Relaxed structures: Sc2InGaN4

In Sc2InGaN4, one Ga atom in 4 was replaced by Zn or Sn. All runs used one cell of 32 atoms, in which the atoms and the lattice relaxed.

Zn substituting for Ga in Sc2InGaN4 (P2/m), 1 in 4, relaxed in PBE (VASP):
{"group": "C2/m", "cell": {"a": 12.711, "b": 6.468, "c": 9.006, "beta": 91.56}, "sites": [["Ga", "2b", 0, 0.5, 0], ["Ga", "4i", 0.2492, 0.5, 0.4994], ["In", "8j", 0.1251, 0.2499, 0.7509], ["N", "4i", 0.0041, 0.5, 0.2465], ["N", "4i", 0.0048, 0, 0.2545], ["N", "4i", 0.2446, 0, 0.2543], ["N", "4i", 0.2463, 0.5, 0.2556], ["N", "8j", 0.1265, 0.2584, 0.0042], ["N", "8j", 0.1269, 0.2524, 0.4965], ["Sc", "2c", 0, 0, 0.5], ["Sc", "2d", 0, 0.5, 0.5], ["Sc", "4i", 0.2477, 0, 0.999], ["Sc", "8j", 0.1238, 0.2483, 0.2482], ["Zn", "2a", 0, 0, 0]]}

Sn substituting for Ga in Sc2InGaN4 (P2/m), 1 in 4, relaxed in PBE (VASP):
{"group": "C2/m", "cell": {"a": 12.809, "b": 6.465, "c": 9.053, "beta": 90.89}, "sites": [["Ga", "2b", 0, 0.5, 0], ["Ga", "4i", 0.2493, 0, 0.4999], ["In", "8j", 0.1255, 0.2517, 0.7469], ["N", "4i", 0.0041, 0.5, 0.2438], ["N", "4i", 0.0047, 0, 0.2488], ["N", "4i", 0.2466, 0, 0.2547], ["N", "4i", 0.2472, 0.5, 0.255], ["N", "8j", 0.1245, 0.2505, 0.0043], ["N", "8j", 0.1269, 0.2504, 0.496], ["Sc", "2c", 0, 0, 0.5], ["Sc", "2d", 0, 0.5, 0.5], ["Sc", "4i", 0.2468, 0.5, 0.998], ["Sc", "8j", 0.1273, 0.2526, 0.2543], ["Sn", "2a", 0, 0, 0]]}
